Pd2NiPtSi2 (P21/m)

Pd2NiPtSi2 was built from PdNiGe (P4/nmm) by replacing Ge by Si, then making a 2 + 2 superlattice of Ni and Pt (100) planes.

How was it computed?
Our DFT code relaxed the cell in r2SCAN, with our DFT code's soft PAW datasets, plane waves to 500 eV, Gaussian smearing of 0.1 eV. A copy was also relaxed with the hybrid HSE06 (our DFT code), the machine-learned potential MACE-MPA-0 and N12 (VASP).

Computing times, on virtual CPUs of a shared AMD EPYC server
Method | k-points | One run
r2SCAN (our DFT code) | 9×5×5 | 83 s on 1 CPU
r2SCAN (VASP) | 9×5×5 | not given
N12 (VASP) | 9×5×5 | not given
r2SCAN+rVV10 (our DFT code) | 9×5×5 | 59 s on 1 CPU
HSE06 (our DFT code) | 9×5×5 | 72 s on 8 CPUs
MACE-MPA-0 | n/a | under 1 s on 1 CPU
One run is the wall time to compute the 12-atom cell from scratch, at fixed geometry with those k-points, plus any analysis of its bands, orbitals and charges, which differs between methods.

The properties listed below are for a state with no moment on Ni. HSE06 tends to make a metal's bands too wide and its moments too large, so a GGA is often nearer to measurement. N12 is a nonseparable gradient functional of the Minnesota family, fitted to molecules and solids. The density of states is a broadened average over interpolated bands, and can be 20% or more from the value at the Fermi level itself.

What does the calculation predict?
Method | Formation energy (eV/atom) | Volume per atom (Å³) | Bulk modulus (GPa) | Density of states within 0.4 eV of E_F (states/eV per atom)
r2SCAN | −0.657 | 13.80 | n/a | 0.19
HSE06 | −0.798 | 13.67 | n/a | 0.13
MACE-MPA-0 | −0.640 | 14.08 | 176 | n/a
N12 | −0.789 | 13.56 | n/a | 0.20

It has no band gap in r2SCAN. It has none in HSE06 either.

What is known of its stability?
At 0 K, MACE-MPA-0 finds no imaginary vibration in a supercell of 48 atoms.

Where are the atoms?
Monoclinic, P21/m (No. 11), with a = 6.172 Å, b = 3.658 Å, c = 7.334 Å, β = 90.3°
Pt 2e (0.994, 1/4, 0.137)
Ni 2e (0.006, 1/4, 0.614)
Si 2e (0.247, 3/4, 0.135), 2e (0.752, 1/4, 0.388)
Pd 2e (0.380, 1/4, 0.865), 2e (0.370, 1/4, 0.384)